Tetragonal Ta4NbW5 from first principles

The starting structure is a calculated one from the Alexandria database (agm003647835).

Method
Our DFT code relaxed the cell in r2SCAN, with our DFT code's soft PAW datasets, plane waves to 500 eV, Gaussian smearing of 0.1 eV. That geometry also served for the hybrid HSE06 (our DFT code). A copy was also relaxed with PBEsol (our DFT code) and the machine-learned potential PET-MAD-S 1.6.

Computing times, on virtual CPUs of a shared AMD EPYC server
Method | k-points | One run
r2SCAN (our DFT code) | 10×10×2 | 60 s on 1 CPU
r2SCAN (VASP) | 10×10×2 | not given
PBEsol (our DFT code) | 10×10×2 | 40 s on 1 CPU
r2SCAN+SOC (our DFT code) | 10×10×2 | 76 s on 2 CPUs
HSE06 (our DFT code) | 10×10×2 | 59 s on 6 CPUs
PET-MAD-S 1.6 | n/a | under 1 s on 1 CPU
One run is the wall time to compute the 10-atom cell from scratch, at fixed geometry with those k-points, plus any analysis of its bands, orbitals and charges, which differs between methods.

HSE06 tends to make a metal's bands too wide and its moments too large, so a GGA is often nearer to measurement. The density of states is a broadened average over interpolated bands, and can be 20% or more from the value at the Fermi level itself.

Structure
{"space_group": "P4/mmm (No. 123)", "abc_angstrom": [3.226, 3.226, 16.13], "angles": [90, 90, 90], "sites": [["Nb", "1a", 0, 0, 0], ["Ta", "2g", 0, 0, 0.2002], ["Ta", "2g", 0, 0, 0.4001], ["W", "1d", 0.5, 0.5, 0.5], ["W", "2h", 0.5, 0.5, 0.0999], ["W", "2h", 0.5, 0.5, 0.3]]}

Stability
At 0 K, PBEsol finds no imaginary vibration at the zone centre.

Properties
Property | Method and value
Formation energy (eV/atom) | r2SCAN gives −0.089, PBEsol gives −0.095, PET-MAD-S 1.6 gives −0.069
Volume per atom (Å³) | r2SCAN gives 16.78, PBEsol gives 16.49, PET-MAD-S 1.6 gives 16.88
Bulk modulus (GPa) | PBEsol gives 261, PET-MAD-S 1.6 gives 181
Density of states at E_F (states/eV per atom) | r2SCAN gives 0.69, HSE06 gives 0.62, PBEsol gives 0.68
Shear modulus (GPa) | PBEsol gives 81, PET-MAD-S 1.6 gives 58
Debye temperature from elasticity (K) | PBEsol gives 283, PET-MAD-S 1.6 gives 241

It has no band gap in r2SCAN, and the states at the Fermi level are mainly W d and Ta d. It has none in HSE06 either.